Relaxed structures: La2Cd2PSbO2

In La2Cd2PSbO2, one Sb atom in 4 was replaced by Si or Sn. All runs used one cell of 32 atoms, in which the atoms and the lattice relaxed.

Si substituting for Sb in La2Cd2PSbO2 (P4mm), 1 in 4, relaxed in r2SCAN:
{"group": "I4mm", "cell": {"a": 8.471, "c": 18.962}, "sites": [["Cd", "8d", 0, 0.2414, 0.3206], ["Cd", "8d", 0, 0.2518, 0.8265], ["La", "2a", 0, 0, 0.0012], ["La", "2a", 0, 0, 0.5007], ["La", "4b", 0, 0.5, 0.0002], ["La", "8c", 0.2493, 0.2493, 0.1219], ["O", "8d", 0, 0.2502, 0.0621], ["O", "8d", 0, 0.2503, 0.5619], ["P", "8c", 0.249, 0.249, 0.4122], ["Sb", "2a", 0, 0, 0.7227], ["Sb", "4b", 0, 0.5, 0.2216], ["Si", "2a", 0, 0, 0.2255]]}

Si substituting for Sb in La2Cd2PSbO2 (P4mm), 1 in 4, relaxed in PBEsol:
{"group": "I4mm", "cell": {"a": 8.385, "c": 18.524}, "sites": [["Cd", "8d", 0, 0.2418, 0.3207], ["Cd", "8d", 0, 0.252, 0.8268], ["La", "2a", 0, 0, 0.4996], ["La", "2a", 0, 0, 0.9996], ["La", "4b", 0, 0.5, 0.4988], ["La", "8c", 0.2488, 0.2488, 0.1228], ["O", "8d", 0, 0.2501, 0.0619], ["O", "8d", 0, 0.2505, 0.562], ["P", "8c", 0.2489, 0.2489, 0.4142], ["Sb", "2a", 0, 0, 0.7209], ["Sb", "4b", 0, 0.5, 0.2196], ["Si", "2a", 0, 0, 0.2233]]}

Sn substituting for Sb in La2Cd2PSbO2 (P4mm), 1 in 4, spin-polarized, relaxed in r2SCAN:
{"group": "I4mm", "cell": {"a": 8.491, "c": 19.143}, "sites": [["Cd", "8d", 0, 0.2458, 0.3259], ["Cd", "8d", 0, 0.2502, 0.8254], ["La", "2a", 0, 0, 0.0014], ["La", "2a", 0, 0, 0.4993], ["La", "4b", 0, 0.5, 0.4997], ["La", "8c", 0.2492, 0.2492, 0.6196], ["O", "8d", 0, 0.2494, 0.5604], ["O", "8d", 0, 0.2515, 0.0615], ["P", "8c", 0.248, 0.248, 0.9132], ["Sb", "2a", 0, 0, 0.722], ["Sb", "4b", 0, 0.5, 0.2232], ["Sn", "2a", 0, 0, 0.2211]]}

Sn substituting for Sb in La2Cd2PSbO2 (P4mm), 1 in 4, spin-polarized, relaxed in PBEsol:
{"group": "I4mm", "cell": {"a": 8.404, "c": 18.725}, "sites": [["Cd", "8d", 0, 0.2464, 0.3262], ["Cd", "8d", 0, 0.2502, 0.8258], ["La", "2a", 0, 0, 0.0002], ["La", "2a", 0, 0, 0.4976], ["La", "4b", 0, 0.5, 0.4983], ["La", "8c", 0.2491, 0.2491, 0.6203], ["O", "8d", 0, 0.2494, 0.5601], ["O", "8d", 0, 0.2515, 0.0616], ["P", "8c", 0.2478, 0.2478, 0.9153], ["Sb", "2a", 0, 0, 0.7202], ["Sb", "4b", 0, 0.5, 0.2213], ["Sn", "2a", 0, 0, 0.2195]]}
